Relaxed structures: VMoPd

In VMoPd, every V atom was replaced by Ti or Nb. Each began in the structure of VMoPd, and the atoms and the lattice relaxed within its symmetry.

VMoPd (P4/nmm), relaxed in rMS-RPBEl (VASP):
{"group": "P4/nmm", "origin": 2, "cell": {"a": 3.125, "c": 8.981}, "sites": [["Mo", "2c", 0.25, 0.25, 0.4143], ["Pd", "2c", 0.25, 0.25, 0.0946], ["V", "2c", 0.25, 0.25, 0.7584]]}

TiMoPd (P4/nmm), relaxed in rMS-RPBEl (VASP):
{"group": "P4/nmm", "origin": 2, "cell": {"a": 3.17, "c": 9.259}, "sites": [["Mo", "2c", 0.25, 0.25, 0.4214], ["Pd", "2c", 0.25, 0.25, 0.0944], ["Ti", "2c", 0.25, 0.25, 0.7597]]}

NbMoPd (P4/nmm), relaxed in PBEsol (our DFT code):
{"group": "P4/nmm", "origin": 2, "cell": {"a": 3.22, "c": 9.168}, "sites": [["Mo", "2c", 0.25, 0.25, 0.4189], ["Nb", "2c", 0.25, 0.25, 0.761], ["Pd", "2c", 0.25, 0.25, 0.087]]}

NbMoPd (P4/nmm), relaxed in rMS-RPBEl (VASP):
{"group": "P4/nmm", "origin": 2, "cell": {"a": 3.239, "c": 9.221}, "sites": [["Mo", "2c", 0.25, 0.25, 0.4187], ["Nb", "2c", 0.25, 0.25, 0.7614], ["Pd", "2c", 0.25, 0.25, 0.0875]]}

NbMoPd (P4/nmm), relaxed in HSE06 (our DFT code):
{"group": "P4/nmm", "origin": 2, "cell": {"a": 3.228, "c": 9.218}, "sites": [["Mo", "2c", 0.25, 0.25, 0.4189], ["Nb", "2c", 0.25, 0.25, 0.7609], ["Pd", "2c", 0.25, 0.25, 0.0885]]}

TiMoPd (P4/nmm), held on the lattice of VMoPd, relaxed in r2SCAN (our DFT code):
{"group": "P4/nmm", "origin": 2, "cell": {"a": 3.117, "c": 9.015}, "sites": [["Mo", "2c", 0.25, 0.25, 0.4199], ["Pd", "2c", 0.25, 0.25, 0.0927], ["Ti", "2c", 0.25, 0.25, 0.7602]]}

TiMoPd (P4/nmm), held on the lattice of VMoPd, relaxed in PBEsol (our DFT code):
{"group": "P4/nmm", "origin": 2, "cell": {"a": 3.102, "c": 8.923}, "sites": [["Mo", "2c", 0.25, 0.25, 0.4193], ["Pd", "2c", 0.25, 0.25, 0.0922], ["Ti", "2c", 0.25, 0.25, 0.7606]]}

TiMoPd (P4/nmm), held on the lattice of VMoPd, relaxed in rMS-RPBEl (VASP):
{"group": "P4/nmm", "origin": 2, "cell": {"a": 3.125, "c": 8.981}, "sites": [["Mo", "2c", 0.25, 0.25, 0.4199], ["Pd", "2c", 0.25, 0.25, 0.092], ["Ti", "2c", 0.25, 0.25, 0.761]]}

TiMoPd (P4/nmm), held on the lattice of VMoPd, relaxed in HSE06 (our DFT code):
{"group": "P4/nmm", "origin": 2, "cell": {"a": 3.097, "c": 9.036}, "sites": [["Mo", "2c", 0.25, 0.25, 0.4208], ["Pd", "2c", 0.25, 0.25, 0.0941], ["Ti", "2c", 0.25, 0.25, 0.7589]]}
